Crystal record: Zr8Pd5Pt3Sn2Ge2Si4 (Cm)

This crystal was modelled from Zr2Pt2GeSi (R3m; itself made from TiPtGe by substitution) by replacing 50% of the Ge by Sn in an ordered pattern, then replacing 62.5% of the Pt by Pd in an ordered pattern.

We optimised the atoms and lattice with plane-wave HSE06, keeping the symmetry. For comparison we relaxed it with r2SCAN.

Computing times, on virtual CPUs of a shared Intel Xeon server
Method | k-points | One run
HSE06 | 3×3×3 | 2.6 min on 6 CPUs
r2SCAN | 3×3×3 | 3.9 min on 2 CPUs
r2SCAN+rVV10 | 3×3×3 | 2.1 min on 2 CPUs
r2SCAN0 | 2×2×2 | 5.3 min on 2 CPUs
One run is the wall time to compute the 24-atom cell from scratch, at fixed geometry with those k-points, plus any analysis of its bands, orbitals and charges, which differs between methods. Semilocal runs correct the energies, forces and stresses of r2SCAN0 for a coarse k-mesh, and a single run's time leaves them out.

Spin-orbit coupling is left out of the properties listed below, though the crystal holds Pt.

The crystal is monoclinic, Cm (No. 8), with a = 15.077 Å, b = 8.690 Å, c = 8.716 Å, β = 125.2°. Its sites are Si 2a (0.2517, 0, 0.752), 2a (0.7511, 0, 0.750), 4b (0.4993, 1/4, 0.750); Sn 2a (0.7503, 0, 0.250), 2a (0.2495, 0, 0.250); Ge 4b (0.0004, 0.250, 0.250); Zr 2a (0.9981, 0, 0.999), 2a (0.4991, 0, 0.999), 4b (0.2491, 0.251, 0.993), 4b (0.2494, 0.250, 0.505), 2a (0.0031, 0, 0.503), 2a (0.5031, 0, 0.503); Pt 2a (0.8790, 0, 0.635), 2a (0.3784, 0, 0.634), 2a (0.3744, 0, 0.117); Pd 4b (0.1257, 0.250, 0.629), 4b (0.1196, 0.250, 0.116), 2a (0.8754, 0, 0.119).

At 0 K, the machine-learned potential PET-MAD-S 1.6 finds no imaginary vibration at the zone centre.

Property | Method and value
Band gap (eV) | HSE06 gives 0.92, r2SCAN gives 0.76
Formation energy (eV/atom) | HSE06 gives −1.035, r2SCAN gives −0.949
Volume per atom (Å³) | HSE06 gives 19.44, r2SCAN gives 19.61
Harmonic-mean electron mass (m_e) | HSE06 gives 0.617, r2SCAN gives 0.735

In HSE06 the gap is direct in this ordered cell. r2SCAN0 typically makes a semiconductor's gap 0.7 eV too wide. The hybrid r2SCAN0 in a DFT program disagrees on the band gap, giving 1.67 eV.